Computed properties of Ti2Se5S (Pm)

Ti2Se5S was modelled from TiS3 (P21/m) by replacing 83.3% of the S by Se in an ordered pattern.

VASP relaxed the cell in HSE06+D3, with PBE PAW potentials (S, Ti_sv, Se), a 450 eV cutoff, Gaussian smearing of 0.1 eV, 25% exact exchange screened at 0.2 1/Å, and energies, forces and stresses corrected to twice the k-points along each axis by r2SCAN's change. That geometry also served for MVS (VASP). A copy was also relaxed with r2SCAN+D3(BJ) (VASP).

Computing times, on virtual CPUs of a shared Intel Xeon server
Method | k-points | One run
HSE06+D3 (VASP) | 3×5×2 | 9.3 min on 8 CPUs
r2SCAN+D3(BJ) (VASP) | 8×12×5 | 6.3 min on 2 CPUs
MVS (VASP) | 8×12×5 | 6.8 min on 2 CPUs
One run is the wall time to compute the 8-atom cell from scratch, at fixed geometry with those k-points, plus any analysis of its bands, orbitals and charges, which differs between methods. Semilocal runs correct the energies, forces and stresses of HSE06+D3 (VASP) for a coarse k-mesh, and a single run's time leaves them out.

The formation energy's elemental references include the S8 molecule. HSE06+D3 (VASP): In tests on layered crystals, this functional mostly had a layer's own lattice within 1%, but put the layers 2 to 3% too far apart. MVS is the meta-GGA “made very simple”, a forerunner of SCAN. The HSE06+D3 k-mesh is coarse, which can put its gap about 0.05 eV off.

The crystal is monoclinic (Pm). Its primitive cell in POSCAR format:
Ti2Se5S
1.0
5.2108 0 0.0059
0 3.5089 0
-1.2109 0 9.2041
S Se Ti
1 5 2
Direct
0.0305 0.75 0.8037
0.9516 0.25 0.1824
0.6228 0.75 0.8325
0.3916 0.25 0.1753
0.7374 0.75 0.4524
0.2634 0.25 0.5505
0.2145 0.75 0.3459
0.7883 0.25 0.6573

Method | Band gap (eV) | Formation energy (eV/atom) | Volume per atom (Å³)
HSE06+D3 | 0.55 | n/a | 21.04
r2SCAN+D3(BJ) | 0.18 | −1.007 | 20.99
MVS | 0.24 | n/a | n/a

In HSE06+D3 the gap is indirect; the valence edge is mainly Se p and Ti d. The tight-binding model GFN1-xTB disagrees on the volume per atom, giving 17.99 Å³.

Its HSE06+D3 energy of mixing from TiS3 and TiSe3 in the P21/m structure is +5 meV/atom.